Relaxed structures: In2Al3As4Sb

One point defect at a time was put into In2Al3As4Sb: Al vacancy (site 1 of 3); Al-on-As antisite (site 3 of 4); Sb interstitial. The perfect cell has 30 atoms. Its lattice was held, and the atoms relaxed.

In2Al3As4Sb (Cm), relaxed in PBE (VASP):
{"group": "Cm", "cell": {"a": 7.368, "b": 4.254, "c": 17.512, "beta": 98.06}, "sites": [["Al", "2a", 0.1013, 0.5, 0.8045], ["Al", "2a", 0.3033, 0.5, 0.4093], ["Al", "2a", 0.4973, 0.5, 0.991], ["As", "2a", 0.0443, 0, 0.1334], ["As", "2a", 0.1497, 0.5, 0.948], ["As", "2a", 0.2537, 0, 0.762], ["As", "2a", 0.3505, 0.5, 0.5517], ["In", "2a", 0.2024, 0, 0.6075], ["In", "2a", 0.3963, 0, 0.1891], ["Sb", "2a", 0.4513, 0, 0.3534]]}

A neutral Al vacancy (site 1 of 3) in In2Al3As4Sb (Cm), 30-atom cell, spin-polarized, relaxed in PBE (VASP):
29
Lattice="-6.3807 -3.6839 0 6.3807 -3.6839 0 2.1269 1.228 17.3388" pbc="T T T"
As 0.008 0.005 1.724
As -2.121 -3.682 2.367
As 2.132 -3.68 2.367
In 0.005 -5.079 3.138
In -1.979 -1.142 3.137
In 1.985 -1.14 3.138
Sb 0.001 -4.934 6.053
Sb -2.105 -1.215 6.054
Sb 2.109 -1.216 6.053
Al -4.247 -2.452 7.096
Al 0 -2.465 7.099
Al 4.245 -2.452 7.099
As -4.245 -2.451 9.575
As 0.003 -2.464 9.578
As 4.249 -2.449 9.578
In -2.126 -3.682 10.599
In 2.129 -3.684 10.599
In 0.001 0 10.579
As -2.125 -3.681 13.285
As 2.13 -3.684 13.285
As 0.003 0.001 13.271
Al 0.014 -4.92 14.056
Al -2.136 -1.233 14.068
Al 2.127 -1.212 14.056
As -0.081 -4.871 16.529
As 2.122 -1.318 16.529
As -2.08 -1.201 16.544
Al -0.012 -2.455 17.226
Al 4.249 -2.467 17.226

A neutral Al-on-As antisite (site 3 of 4) in In2Al3As4Sb (Cm), 30-atom cell, spin-polarized, relaxed in PBE (VASP):
30
Lattice="-6.3807 -3.6839 0 6.3807 -3.6839 0 2.1269 1.228 17.3388" pbc="T T T"
As -2.1 -3.668 2.301
As 2.104 -3.669 2.299
As 0.002 -0.028 2.299
In 0.002 -4.948 3.246
In 4.224 -4.892 3.246
In 2.159 -1.21 3.246
Sb -0.005 -4.965 6.075
Sb 4.205 -4.89 6.075
Sb 2.167 -1.205 6.076
Al -0.005 -2.459 6.87
Al -4.259 -2.458 7.128
Al 4.249 -2.459 7.128
Al 0.008 -2.452 9.355
As -4.257 -2.461 9.61
As 4.248 -2.456 9.61
In -2.053 -3.641 10.604
In 2.053 -3.65 10.607
In -0.007 -0.081 10.607
As -2.132 -3.687 13.272
As 2.142 -3.69 13.275
As 6.383 -3.668 13.275
Al 0.003 -4.899 13.99
Al -2.115 -1.231 13.99
Al 2.121 -1.231 13.976
As 0.001 -4.91 16.468
As -2.125 -1.228 16.468
As 2.126 -1.228 16.451
Al -4.253 -2.46 17.181
Al 0.005 -2.453 17.183
Al 4.25 -2.453 17.181

A neutral Sb interstitial in In2Al3As4Sb (Cm), 30-atom cell, spin-polarized, relaxed in PBE (VASP):
31
Lattice="-6.3807 -3.6839 0 6.3807 -3.6839 0 2.1269 1.228 17.3388" pbc="T T T"
As -0.084 -0.049 2.091
As -2.231 -3.825 2.192
As 1.953 -3.703 2.192
In -2.318 -1.338 2.905
In -0.107 -5.006 3.184
In 1.992 -1.273 3.184
Sb -0.973 -0.562 5.156
Sb -0.016 -4.779 6.072
Sb 2.234 -1.308 6.072
Al -4.529 -2.615 7.162
Al 0.116 -2.417 7.271
Al 4.346 -2.375 7.271
Sb -2.315 -1.337 7.489
As -4.365 -2.52 9.66
As 0.095 -2.495 9.729
As 4.267 -2.355 9.729
In 2.192 -3.739 10.622
In -2.142 -3.6 10.622
In -0.063 -0.037 10.657
As -2.143 -3.664 13.266
As 2.137 -3.708 13.266
As -0.02 -0.012 13.278
Al -0.018 -4.916 13.92
Al 2.114 -1.241 13.92
Al -2.127 -1.228 13.967
As -0.031 -4.937 16.378
As -2.118 -1.223 16.407
As 2.09 -1.242 16.378
Al -4.241 -2.449 17.009
Al -0.024 -2.501 17.086
Al 4.203 -2.454 17.086
